Computed properties of AlVTe4 (P-6m2)

The starting structure is that of MoTe2 (P6_3/mmc), with Mo replaced by equal parts of Al and V in one ordered arrangement.

Method
GPAW relaxed the cell in PBE+D3(BJ), with GPAW's PBE PAW data sets, plane waves to 550 eV, Gaussian smearing of 0.1 eV, D3(BJ) dispersion. That geometry also served for r2SCAN (VASP).

Computing times, on virtual CPUs of a shared server
Method | k-points | One run
PBE+D3(BJ) (GPAW) | 11×11×3 | 2.4 min on 2 CPUs
r2SCAN (VASP) | 11×11×3 | not given
One run is the wall time to compute the 6-atom cell from scratch, at fixed geometry with those k-points, plus any analysis of its bands, orbitals and charges, which differs between methods.

A machine-learned potential finds that this structure, once disturbed, distorts and gains at least 77 meV per atom. The density of states is a broadened average over interpolated bands, and can be 20% or more from the value at the Fermi level itself. Bulk AlVTe4 was computed with parallel spins. At its relaxed geometry under PBE+D3(BJ), the lower of two antiparallel starts ends within 15 meV per magnetic atom, so the true order is left open.

Properties
Formation energy (eV/atom): PBE+D3(BJ) gives −0.159
Spin moment per atom (μB): PBE+D3(BJ) gives 0.15, r2SCAN gives 0.18
Volume per atom (Å³): PBE+D3(BJ) gives 25.02
Density of states at E_F (states/eV per atom): PBE+D3(BJ) gives 0.54, r2SCAN gives 0.42

It has no band gap in PBE+D3(BJ), and the states at the Fermi level are mainly Te p and V d.

Structure
The crystal is hexagonal (P-6m2). Its primitive cell in fractional coordinates:
a, b, c = 3.646, 3.646, 13.041 Å; α, β, γ = 90°, 90°, 120°
Al 0.3333 0.6667 0.5
V 0 0 0
Te 0 0 0.3613
Te 0.3333 0.6667 0.8697
Te 0.3333 0.6667 0.1303
Te 0 0 0.6387